Crystal record: VNbRu2 (I4/mmm)

VNbRu2 was derived from TaNbRu2 (I4/mmm; itself made from NbRu by substitution) by replacing Ta by V.

Method
VASP relaxed the cell in PBEsol, with PBE PAW potentials (V_sv, Nb_sv, Ru_pv), a 500 eV cutoff, Gaussian smearing of 0.1 eV. A copy was also relaxed with the machine-learned potential PET-OMat-S.

Computing times, on virtual CPUs of a shared server
Method | k-points | One run
PBEsol (VASP) | 13×13×13 | 2.9 min on 1 CPU
PET-OMat-S | n/a | under 1 s on 1 CPU
One run is the wall time to compute the 4-atom cell from scratch, at fixed geometry with those k-points, plus any analysis of its bands, orbitals and charges, which differs between methods.

A machine-learned potential finds that this structure, once disturbed, distorts and gains at least 28 meV per atom. The density of states is a broadened average over interpolated bands, and can be 20% or more from the value at the Fermi level itself. The Fermi velocity is from interpolated bands, which at times puts it 10 to 20% too low.

Structure
data_VNbRu2
_symmetry_space_group_name_H-M 'I4/mmm'
_symmetry_Int_Tables_number 139
_cell_length_a 4.204
_cell_length_b 4.204
_cell_length_c 6.505
_cell_angle_alpha 90
_cell_angle_beta 90
_cell_angle_gamma 90
loop_
_atom_site_label
_atom_site_fract_x
_atom_site_fract_y
_atom_site_fract_z
Nb1 0 0 0.5
Ru1 0 0.5 0.25
V1 0 0 0

Stability
At 0 K, PET-OMat-S finds it unstable, with imaginary vibration in a supercell of 32 atoms (down to 108i cm⁻¹).

Properties
Formation energy (eV/atom): PBEsol gives −0.157, PET-OMat-S gives −0.150
Volume per atom (Å³): PBEsol gives 14.37, PET-OMat-S gives 14.94
Bulk modulus (GPa): PET-OMat-S gives 225
Density of states at E_F (states/eV per atom): PBEsol gives 1.46
Mean Fermi velocity (10⁵ m/s): PBEsol gives 3.2

It has no band gap in PBEsol, and the states at the Fermi level are mainly V d and Ru d.